Relaxed structures: NiSnO2Cl2

One point defect at a time was put into NiSnO2Cl2: O vacancy (site 2 of 2); Cl vacancy (next to 2 Ni); Ni vacancy. The perfect cell has 24 atoms. Its lattice was held, and the atoms relaxed.

A neutral O vacancy (site 2 of 2) in NiSnO2Cl2 (Pmm2), 24-atom cell, spin-polarized, relaxed in rev-vdW-DF2 (VASP):
{"group": "Fmm2", "cell": {"a": 8.042, "b": 13.547, "c": 15.194}, "sites": [["Cl", "4a", 0, 0, 0.4292], ["Cl", "4a", 0, 0, 0.9393], ["Cl", "8c", 0, 0.2443, 0.9261], ["Cl", "16e", 0.2446, 0.1247, 0.5833], ["Ni", "8b", 0.25, 0.25, 0.1862], ["Ni", "8d", 0.2297, 0, 0.1812], ["O", "4a", 0, 0, 0.2264], ["O", "8c", 0, 0.2461, 0.7239], ["O", "16e", 0.2461, 0.122, 0.275], ["Sn", "8c", 0, 0.1124, 0.7993], ["Sn", "8c", 0, 0.1295, 0.3079]]}

A neutral Cl vacancy (next to 2 Ni) in NiSnO2Cl2 (Pmm2), 24-atom cell, spin-polarized, relaxed in rev-vdW-DF2 (VASP):
{"group": "Fmm2", "cell": {"a": 8.042, "b": 13.547, "c": 15.194}, "sites": [["Cl", "4a", 0, 0, 0.2085], ["Cl", "8c", 0, 0.2414, 0.7091], ["Cl", "16e", 0.2387, 0.1236, 0.053], ["Ni", "8c", 0, 0.1222, 0.8124], ["Ni", "8c", 0, 0.1271, 0.3093], ["O", "4a", 0, 0, 0.4036], ["O", "4a", 0, 0, 0.8911], ["O", "8c", 0, 0.24, 0.4073], ["O", "16e", 0.2471, 0.1251, 0.8469], ["Sn", "8b", 0.25, 0.25, 0.4288], ["Sn", "8d", 0.2493, 0, 0.4279]]}

A neutral Ni vacancy in NiSnO2Cl2 (Pmm2), 24-atom cell, spin-polarized, relaxed in rev-vdW-DF2 (VASP):
{"group": "Fmm2", "cell": {"a": 8.042, "b": 13.547, "c": 15.194}, "sites": [["Cl", "8b", 0.25, 0.25, 0.1737], ["Cl", "8c", 0, 0.1268, 0.3356], ["Cl", "8c", 0, 0.1386, 0.8416], ["Cl", "8d", 0.2485, 0, 0.1763], ["Ni", "4a", 0, 0, 0.4365], ["Ni", "8c", 0, 0.2454, 0.4393], ["O", "8b", 0.25, 0.25, 0.4649], ["O", "8c", 0, 0.1341, 0.5227], ["O", "8c", 0, 0.1547, 0.0365], ["O", "8d", 0.2419, 0, 0.4748], ["Sn", "16e", 0.2439, 0.1244, 0.0496]]}
